EuGa2B2O7 (Cmcm)

The starting structure is that of BaGa2B2O7 (Cmcm), with Ba replaced by Eu.

VASP relaxed the atoms and the lattice in PBE+U, with PBE PAW potentials (B, O, Ga_d, Eu), a 520 eV cutoff, Gaussian smearing of 0.05 eV, U = 6 eV on Eu f and 3×3×4 k-points along the computed cell's own vectors. The spins are collinear and spin–orbit coupling is left out, so no moment has an orbital part. An atom's moment is the part within a sphere round it, so the atoms' moments needn't add up to the cell's. In a test, a search of spin orders like the one below ended with antiparallel spins for three in four known antiferromagnets, and with parallel ones for seven in eight ferromagnets.

Computing times, on virtual CPUs of a shared Intel Xeon server
Method | k-points | Work | Runs | Total CPU time
PBE+U (VASP) | 3×3×4 | 1 cell of 24 atoms, relaxed | 3 | 95 min
A total includes any relaxation, mostly from another method's geometry, and further runs for band edges, spin states, other properties or references, whose cells and meshes can differ.

The PBE+U formation energy is against the pure elements, each relaxed by the same method. It includes the fitted corrections of Wang et al. (2021) that the Materials Project uses: −0.687 eV for each O. In a test on known compounds, such values lay typically 0.05 eV per atom from measured enthalpies, and over 0.18 in one case of ten. It doesn't show whether the crystal is stable against other compounds.

Net spin moment of the 24-atom cell: PBE+U gives 14.00 μB
Formation energy: PBE+U gives −2.745 eV/atom
Volume: PBE+U gives 12.16 Å³ per atom

In PBE+U the state given has parallel spins, and a gap at the computed k-points. Its spins started with sizes of 7 μB on Eu. The crystal was first relaxed from a start with parallel spins, and one other pattern of signs was then tried at that geometry. The first state is the one given. The other had antiparallel spins that cancel, and lay within 1 meV per atom of Eu of it, above or below. So small a difference leaves the true order open. The relaxation kept the symmetry of the atoms and their starting spins. Any distortions of under 0.02 Å were then averaged out.

The crystal is orthorhombic, Cmcm (No. 63), with a = 11.891 Å, b = 8.439 Å, c = 5.818 Å. These and the sites are of the conventional cell, and the computed one has 24 atoms.

Element | Site | Position | Spin moment in PBE+U (μB)
B | 8g | 0.1088, 0.4048, 1/4 | 0.00
O | 8e | 0.1294, 0, 0 | −0.01
O | 4c | 0, 0.3403, 1/4 | 0.00
O | 8g | 0.3692, 0.0655, 1/4 | 0.00
O | 8g | 0.1981, 0.3039, 1/4 | 0.00
Ga | 8g | 0.2089, 0.0839, 1/4 | 0.00
Eu | 4c | 0, 0.1826, 3/4 | 6.74